Relaxed structures: Cs2PtI6

Biaxial strain was applied to Cs2PtI6 in the (111) plane. Positive strain is tensile. The atoms and the rest of the lattice relaxed, so that the only stress is the imposed one.

Cs2PtI6 (Fm-3m), relaxed in optB88-vdW (SIESTA):
{"group": "Fm-3m", "cell": {"a": 11.235}, "sites": [["Cs", "8c", 0.25, 0.25, 0.25], ["I", "24e", 0, 0, 0.2441], ["Pt", "4a", 0, 0, 0]]}

Cs2PtI6 (Fm-3m), -0.75% biaxial strain in the (111) plane, relaxed in r2SCAN (VASP):
{"group": "R-3m", "cell": {"a": 8.119, "c": 20.116}, "sites": [["Cs", "6c", 0, 0, 0.2494], ["I", "18h", 0.0201, 0.5101, 0.7443], ["Pt", "3a", 0, 0, 0]]}

Cs2PtI6 (Fm-3m), -0.75% biaxial strain in the (111) plane, relaxed in PBEsol (VASP):
{"group": "R-3m", "cell": {"a": 7.919, "c": 19.619}, "sites": [["Cs", "6c", 0, 0, 0.2496], ["I", "18h", 0.0152, 0.5076, 0.7455], ["Pt", "3a", 0, 0, 0]]}

Cs2PtI6 (Fm-3m), -0.75% biaxial strain in the (111) plane, relaxed in optB88-vdW (SIESTA):
{"group": "R-3m", "cell": {"a": 7.885, "c": 19.546}, "sites": [["Cs", "6c", 0, 0, 0.2495], ["I", "18h", 0.0063, 0.5032, 0.748], ["Pt", "3a", 0, 0, 0]]}

Cs2PtI6 (Fm-3m), +0.75% biaxial strain in the (111) plane, relaxed in r2SCAN (VASP):
{"group": "R-3m", "cell": {"a": 8.241, "c": 19.957}, "sites": [["Cs", "6c", 0, 0, 0.2505], ["I", "18h", 0.0241, 0.512, 0.7447], ["Pt", "3a", 0, 0, 0]]}

Cs2PtI6 (Fm-3m), +0.75% biaxial strain in the (111) plane, relaxed in PBEsol (VASP):
{"group": "R-3m", "cell": {"a": 8.039, "c": 19.471}, "sites": [["Cs", "6c", 0, 0, 0.2505], ["I", "18h", 0.0192, 0.5096, 0.7459], ["Pt", "3a", 0, 0, 0]]}

Cs2PtI6 (Fm-3m), +0.75% biaxial strain in the (111) plane, relaxed in optB88-vdW (SIESTA):
{"group": "R-3m", "cell": {"a": 8.004, "c": 19.365}, "sites": [["Cs", "6c", 0, 0, 0.2504], ["I", "18h", 0.0095, 0.5047, 0.7482], ["Pt", "3a", 0, 0, 0]]}

Cs2PtI6 (Fm-3m), +1.5% biaxial strain in the (111) plane, relaxed in r2SCAN (VASP):
{"group": "R-3m", "cell": {"a": 8.303, "c": 19.878}, "sites": [["Cs", "6c", 0, 0, 0.2511], ["I", "18h", 0.0261, 0.513, 0.7449], ["Pt", "3a", 0, 0, 0]]}

Cs2PtI6 (Fm-3m), +1.5% biaxial strain in the (111) plane, relaxed in PBEsol (VASP):
{"group": "R-3m", "cell": {"a": 8.099, "c": 19.396}, "sites": [["Cs", "6c", 0, 0, 0.251], ["I", "18h", 0.0212, 0.5106, 0.7461], ["Pt", "3a", 0, 0, 0]]}

Cs2PtI6 (Fm-3m), +1.5% biaxial strain in the (111) plane, relaxed in optB88-vdW (SIESTA):
{"group": "R-3m", "cell": {"a": 8.064, "c": 19.27}, "sites": [["Cs", "6c", 0, 0, 0.251], ["I", "18h", 0.0112, 0.5056, 0.7484], ["Pt", "3a", 0, 0, 0]]}

Cs2PtI6 (Fm-3m), +1.5% biaxial strain in the (111) plane, other dimensions held, relaxed in r2SCAN (VASP):
{"group": "R-3m", "cell": {"a": 8.303, "c": 20.037}, "sites": [["Cs", "6c", 0, 0, 0.2506], ["I", "18h", 0.0262, 0.5131, 0.7444], ["Pt", "3a", 0, 0, 0]]}

Cs2PtI6 (Fm-3m), +1.5% biaxial strain in the (111) plane, other dimensions held, relaxed in PBEsol (VASP):
{"group": "R-3m", "cell": {"a": 8.099, "c": 19.544}, "sites": [["Cs", "6c", 0, 0, 0.2507], ["I", "18h", 0.0214, 0.5107, 0.7456], ["Pt", "3a", 0, 0, 0]]}

Cs2PtI6 (Fm-3m), +1.5% biaxial strain in the (111) plane, other dimensions held, relaxed in optB88-vdW (SIESTA):
{"group": "R-3m", "cell": {"a": 8.064, "c": 19.46}, "sites": [["Cs", "6c", 0, 0, 0.2506], ["I", "18h", 0.0114, 0.5057, 0.7479], ["Pt", "3a", 0, 0, 0]]}
